Crystal record: Rb3KThSe4 (P1)

Rb3KThSe4 was built from K4ThO4 (C2/m) by replacing O by Se, then replacing 75% of the K by Rb in an ordered pattern.

Our DFT code relaxed the cell in HSE06, with our DFT code's soft PAW datasets, plane waves to 420 eV, Gaussian smearing of 0.02 eV. A copy was also relaxed with r2SCAN (our DFT code) and the machine-learned potential SevenNet-0.

Computing times, on virtual CPUs of a shared AMD EPYC server
Method | k-points | One run
HSE06 (our DFT code) | 3×3×2 | 3.9 min on 4 CPUs
r2SCAN (our DFT code) | 3×3×2 | 3.1 min on 2 CPUs
r2SCAN+SOC (our DFT code) | 3×3×2 | 3.5 min on 6 CPUs
SevenNet-0 | n/a | under 1 s on 1 CPU
One run is the wall time to compute the 18-atom cell from scratch, at fixed geometry with those k-points, plus any analysis of its bands, orbitals and charges, which differs between methods.

Spin-orbit coupling is left out of the properties listed below, though the crystal holds Th.

The crystal is triclinic (P1). Its primitive cell in extended XYZ format, in Å:
18
Lattice="-8.0543 2.2806 -0.0121 0.0024 9.1309 0.001 -2.0657 -2.2844 -9.7778" pbc="T T T"
Se -8.647 9.164 -7.277
Se -8.637 4.525 -7.31
Se -1.468 -0.002 -2.464
Se -1.442 4.566 -2.548
Se -3.797 0.025 -8.805
Se -3.768 4.539 -8.74
Se -6.385 9.138 -0.95
Se -6.377 4.554 -0.956
Rb -3.747 6.831 -1.661
Rb -3.758 2.298 -1.703
Rb -6.37 6.846 -8.091
Rb -7.667 9.159 -3.972
Rb -7.66 4.532 -3.982
Rb -2.466 0.015 -5.795
K -6.469 2.275 -8.164
K -2.239 4.551 -5.921
Th -2.083 6.849 -9.749
Th -2.089 2.279 -9.777

Method | Band gap (eV) | Formation energy (eV/atom) | Volume per atom (Å³) | Harmonic-mean electron mass (m_e)
HSE06 | 2.44 | −1.503 | 39.94 | n/a
r2SCAN | 2.03 | −1.596 | 39.81 | 0.527
SevenNet-0 | n/a | −1.427 | 40.31 | n/a

In HSE06 the gap is nearly direct in this ordered cell. The hybrid revM06 in the program VASP has no result, as it failed a test of convergence.